Trigonal NaHNb2O6 from first principles

NaHNb2O6 was modelled from NaLiNb2O6 (R3; itself made from LiNbO3 by substitution) by replacing Li by H.

How was it computed?
The geometry is from PBEsol (Quantum ESPRESSO, 50 Ry cutoff) under symmetry constraints. Single-point runs followed with the hybrid HSEsol (VASP). Values from the machine-learned potential SevenNet-l3i5 follow a separate relaxation.

Computing times, on virtual CPUs of a shared server
Method | k-points | One run
PBEsol (Quantum ESPRESSO) | 6×6×6 | 2.6 min on 2 CPUs
HSEsol (VASP) | 3×3×3 | not given
SevenNet-l3i5 | n/a | under 1 s on 1 CPU
One run is the wall time to compute the 10-atom cell from scratch, at fixed geometry with those k-points, plus any analysis of its bands, orbitals and charges, which differs between methods.

An atom moved by 1.0 Å as the cell relaxed, so its bonds may not be those that it was built with. A machine-learned potential finds that this structure, once disturbed, distorts and gains at least 184 meV per atom. The HSEsol k-mesh misses a band edge, which was reached by a step of 0.21 eV along the PBEsol bands. In PBEsol, the conduction edge lies off the points of symmetry and was only roughly located, which at times puts the electron mass 10% or more off.

What does the calculation predict?
Property | PBEsol | HSEsol | SevenNet-l3i5
Band gap (eV) | 2.88 | 4.23 | n/a
Formation energy (eV/atom) | −2.221 | n/a | −2.043
Volume per atom (Å³) | 11.83 | n/a | 12.40
Harmonic-mean electron mass (m_e) | 1.135 | n/a | n/a

In PBEsol the gap is indirect; the valence edge is mainly O p; the conduction edge is mainly Nb d. mBJ in the program VASP has no result, as it failed a test of convergence.

What is known of its stability?
At 0 K, SevenNet-l3i5 finds it unstable, with imaginary vibration at the zone centre (down to 1600i cm⁻¹).

Where are the atoms?
The crystal is trigonal (R3). Its primitive cell in extended XYZ format, in Å:
10
Lattice="-0.3985 5.6848 0 -4.1025 2.9192 -2.6689 -4.1025 2.9192 2.6689" pbc="T T T"
H -7.372 9.874 0
O -3.75 4.266 -1.455
O -4.215 3.918 1.12
O -2.196 5.426 0.335
O -3.917 6.999 -1.32
O -4.261 6.742 1.568
O -6.093 5.374 -0.248
Na -2.199 2.945 0
Nb -0.017 0.023 0
Nb -4.21 5.639 0